Relaxed structures: Ni2P

In Ni2P, a fraction x of the P atoms was replaced by As. Every composition used one cell of 9 atoms with 3 of these sites, and the atoms and the lattice relaxed.

Ni2P (P-62m), relaxed in PW91 (VASP):
{"group": "P-62m", "cell": {"a": 5.881, "c": 3.384}, "sites": [["Ni", "3f", 0, 0.2597, 0], ["Ni", "3g", 0, 0.6011, 0.5], ["P", "1b", 0, 0, 0.5], ["P", "2c", "1/3", "2/3", 0]]}

Ni6AsP2 (P-6), relaxed in PW91 (VASP):
{"group": "P-6", "cell": {"a": 5.983, "c": 3.408}, "sites": [["As", "1e", "2/3", "1/3", 0], ["Ni", "3j", 0.0067, 0.256, 0], ["Ni", "3k", 0.0319, 0.6192, 0.5], ["P", "1b", 0, 0, 0.5], ["P", "1c", "1/3", "2/3", 0]]}

Ni6As2P (P-6), relaxed in PW91 (VASP):
{"group": "P-6", "cell": {"a": 6.04, "c": 3.499}, "sites": [["As", "1c", "1/3", "2/3", 0], ["As", "1f", "2/3", "1/3", 0.5], ["Ni", "3j", 0.3995, 0.0762, 0], ["Ni", "3k", 0.0571, 0.7621, 0.5], ["P", "1a", 0, 0, 0]]}

Ni2As (P-62m), relaxed in PW91 (VASP):
{"group": "P-62m", "cell": {"a": 6.139, "c": 3.502}, "sites": [["As", "1b", 0, 0, 0.5], ["As", "2c", "1/3", "2/3", 0], ["Ni", "3f", 0, 0.2582, 0], ["Ni", "3g", 0, 0.6003, 0.5]]}
